Relaxed structures: Nb3SnC

In Nb3SnC, every Sn atom was replaced by In, Sb or Pb. Each began in the structure of Nb3SnC, and the atoms and the lattice relaxed within its symmetry.

Nb3InC (Cmcm), relaxed in PBEsol (GPAW):
{"group": "Cmcm", "cell": {"a": 3.197, "b": 11.389, "c": 8.741}, "sites": [["C", "4a", 0, 0, 0], ["In", "4c", 0, 0.2543, 0.25], ["Nb", "4c", 0, 0.0317, 0.75], ["Nb", "8f", 0, 0.3782, 0.5349]]}

Nb3SbC (Cmcm), relaxed in PBEsol (GPAW):
{"group": "Cmcm", "cell": {"a": 3.337, "b": 11.316, "c": 8.428}, "sites": [["C", "4a", 0, 0, 0], ["Nb", "4c", 0, 0.0343, 0.75], ["Nb", "8f", 0, 0.3791, 0.5474], ["Sb", "4c", 0, 0.26, 0.25]]}

Nb3PbC (Cmcm), relaxed in PBEsol (GPAW):
{"group": "Cmcm", "cell": {"a": 3.267, "b": 11.957, "c": 8.476}, "sites": [["C", "4a", 0, 0, 0], ["Nb", "4c", 0, 0.0339, 0.75], ["Nb", "8f", 0, 0.386, 0.5492], ["Pb", "4c", 0, 0.2617, 0.25]]}

Nb3PbC (Cmcm), held on the lattice of Nb3SnC, relaxed in r2SCAN (VASP):
{"group": "Cmcm", "cell": {"a": 3.306, "b": 11.441, "c": 8.623}, "sites": [["C", "4a", 0, 0, 0], ["Nb", "4c", 0, 0.0292, 0.75], ["Nb", "8f", 0, 0.3812, 0.5464], ["Pb", "4c", 0, 0.2606, 0.25]]}

Nb3PbC (Cmcm), held on the lattice of Nb3SnC, relaxed in PBEsol (GPAW):
{"group": "Cmcm", "cell": {"a": 3.258, "b": 11.366, "c": 8.582}, "sites": [["C", "4a", 0, 0, 0], ["Nb", "4c", 0, 0.0296, 0.75], ["Nb", "8f", 0, 0.3803, 0.544], ["Pb", "4c", 0, 0.2597, 0.25]]}
